Computed properties of Ba2Ag4Sn3Bi (P-4m2)

The starting structure is a calculated one from the Alexandria database (agm004526039).

The geometry is from r2SCAN (VASP, 520 eV cutoff) under symmetry constraints. Single-point runs followed with the hybrid HSE06 (VASP). Values from PBEsol (GPAW) and the machine-learned potential PET-OMAD-S follow a separate relaxation.

Computing times, on virtual CPUs of a shared AMD EPYC server
Method | k-points | One run
r2SCAN (VASP) | 6×6×3 | not given
PBEsol (GPAW) | 6×6×3 | 2.1 min on 6 CPUs
LAK (VASP) | 6×6×3 | not given
HSE06 (VASP) | 6×6×4 | not given
PET-OMAD-S | n/a | under 1 s on 1 CPU
One run is the wall time to compute the 10-atom cell from scratch, at fixed geometry with those k-points, plus any analysis of its bands, orbitals and charges, which differs between methods. HSE06 (VASP) takes its exact exchange from every second k-point along each axis.

HSE06 tends to make a metal's bands too wide and its moments too large, so a GGA is often nearer to measurement. The density of states is a broadened average over interpolated bands, and can be 20% or more from the value at the Fermi level itself.

The crystal is tetragonal (P-4m2). Its primitive cell in extended XYZ format, in Å:
10
Lattice="4.8688 0 0 0 4.8688 0 0 0 11.6114" pbc="T T T"
Ag 0 0 0
Ag 2.434 2.434 0
Ag 0 2.434 7.436
Ag 2.434 0 4.175
Sn 2.434 2.434 5.806
Sn 0 2.434 10.192
Sn 2.434 0 1.419
Ba 0 2.434 2.795
Ba 2.434 0 8.816
Bi 0 0 5.806

At 0 K, PET-OMAD-S finds almost no stiffness against one strain.

Property | r2SCAN | HSE06 | PBEsol | PET-OMAD-S
Formation energy (eV/atom) | −0.414 | n/a | −0.423 | −0.408
Volume per atom (Å³) | 27.53 | n/a | 26.48 | 26.40
Density of states at E_F (states/eV per atom) | 0.43 | 0.33 | 0.44 | n/a

It has no band gap in r2SCAN. It has none in HSE06 either. GAM in the program VASP disagrees on the formation energy, giving −0.162 eV/atom.